Computed properties of Pb2Sn2S3Te (P-1)

The starting structure is that of PbS (Fm-3m), with 1/2 of the Pb replaced by Sn and 1/4 of the S replaced by Te in one ordered arrangement.

Method
The geometry is from r2SCAN (our DFT code, 500 eV cutoff) under symmetry constraints. Single-point runs followed with the hybrid HSE06 (our DFT code). Values from PBEsol (our DFT code) follow a separate relaxation.

Computing times, on virtual CPUs of a shared AMD EPYC server
Method | k-points | One run
r2SCAN (our DFT code) | 6×6×4 | 84 s on 1 CPU
r2SCAN (VASP) | 6×6×4 | not given
PBEsol (our DFT code) | 6×6×4 | 39 s on 1 CPU
r2SCAN+rVV10 (our DFT code) | 6×6×4 | 42 s on 1 CPU
HSE06 (our DFT code) | 4×4×2 | 88 s on 1 CPU
HISS (our DFT code) | 4×4×2 | 92 s on 1 CPU
One run is the wall time to compute the 8-atom cell from scratch, at fixed geometry with those k-points, plus any analysis of its bands, orbitals and charges, which differs between methods. Semilocal runs correct the energies, forces and stresses of HSE06 (our DFT code) and HISS (our DFT code) for a coarse k-mesh, and a single run's time leaves them out.

To within 0.02 Å, the relaxed crystal has the higher symmetry C2/m. In a test of crystals so near a higher symmetry, about one in twenty had stopped over 1 meV per atom short of its minimum. Spin-orbit coupling is left out of the properties listed below, though the crystal holds Pb and Te. The formation energy's elemental references include the S8 molecule. The HSE06 k-mesh is coarse, which can put its gap about 0.1 eV off.

Properties
Property | Method and value
Band gap (eV) | r2SCAN gives 0.18, HSE06 gives 0.33, PBEsol gives 0.00
Formation energy (eV/atom) | r2SCAN gives −0.474, PBEsol gives −0.440
Volume per atom (Å³) | r2SCAN gives 27.42, PBEsol gives 26.32
Bulk modulus (GPa) | PBEsol gives 55
Shear modulus (GPa) | PBEsol gives 28
Debye temperature from elasticity (K) | PBEsol gives 226

The r2SCAN gap is so narrow that the bands may be crossed or inverted.

Stability
The polar vibrations of monochalcogenides of Ge, Sn or Pb are sensitive to the pseudopotential, the basis and, with a narrow gap or none, the k-mesh. Under one functional, two programs can differ on them by tens of cm⁻¹, and even on whether the cell is stable, so a difference between methods needn't come from the functional. At 0 K, PBEsol finds it unstable, with imaginary vibration at the zone centre (down to 38i cm⁻¹).

Structure
The crystal is triclinic (P-1). Its primitive cell in POSCAR format:
Pb2Sn2S3Te
1.0
7.0932 -2.1326 0.0197
7.0937 2.1342 0.0207
-1.2689 0.0016 7.2445
S Sn Te Pb
3 2 1 2
Direct
0.5 0.5 0.5
0.737 0.7373 0.2573
0.263 0.2627 0.7427
0.8749 0.8753 0.6107
0.1251 0.1247 0.3893
0 0 0
0.3622 0.3622 0.1405
0.6378 0.6378 0.8595

Sn has 5 S at 2.92 to 2.98 and 1 Te at 3.10 Å.